Crystal record: CsRb2TcO4 (I-42m)

CsRb2TcO4 was derived from Cs3ReO4 (I-42m) by replacing Re by Tc, then replacing 66.7% of the Cs by Rb in an ordered pattern.

The geometry is from HSE06 (VASP, 520 eV cutoff) under symmetry constraints. Values from r2SCAN (VASP) and the machine-learned potential MACE-MPA-0 follow a separate relaxation.

Computing times, on virtual CPUs of a shared Intel Xeon server
Method | k-points | One run
HSE06 (VASP) | 3×3×3 | 5.6 min on 12 CPUs
r2SCAN (VASP) | 5×5×5 | 3.1 min on 1 CPU
TPSSh (VASP) | 3×3×3 | 85 s on 12 CPUs
MACE-MPA-0 | n/a | under 1 s on 1 CPU
One run is the wall time to compute the 8-atom cell from scratch, at fixed geometry with those k-points, plus any analysis of its bands, orbitals and charges, which differs between methods. Semilocal runs correct the energies, forces and stresses of HSE06 (VASP) for a coarse k-mesh, and a single run's time leaves them out.

The HSE06 k-mesh is coarse, which can put its gap about 0.05 eV off.

Property | Method and value
Band gap (eV) | HSE06 gives 2.02, r2SCAN gives 0.96
Formation energy (eV/atom) | HSE06 gives −1.581, r2SCAN gives −1.745, MACE-MPA-0 gives −1.651
Volume per atom (Å³) | HSE06 gives 22.24, r2SCAN gives 21.72, MACE-MPA-0 gives 23.17
Bulk modulus (GPa) | MACE-MPA-0 gives 23
Harmonic-mean electron mass (m_e) | HSE06 gives 1.108, r2SCAN gives 1.297
Shear modulus (GPa) | MACE-MPA-0 gives 6

In HSE06 the gap is indirect; the valence edge is mainly Tc d and O p. LDA in the program Quantum ESPRESSO disagrees on the band gap, giving 0.45 eV.

At 0 K, PBEsol in the program VASP finds no imaginary vibration at the zone centre, though MACE-MPA-0 finds it unstable, with imaginary vibration in a supercell of 64 atoms (down to 56i cm⁻¹).

data_CsRb2TcO4
_symmetry_space_group_name_H-M 'I-42m'
_symmetry_Int_Tables_number 121
_cell_length_a 6.611
_cell_length_b 6.611
_cell_length_c 8.143
_cell_angle_alpha 90
_cell_angle_beta 90
_cell_angle_gamma 90
loop_
_atom_site_label
_atom_site_fract_x
_atom_site_fract_y
_atom_site_fract_z
O1 0.1799 0.1799 0.4226
Cs1 0 0 0
Rb1 0 0.5 0.25
Tc1 0 0 0.5

Cs has 4 O at 3.06 Å; Rb has 4 O at 2.80 Å; Tc has 4 O at 1.80 Å.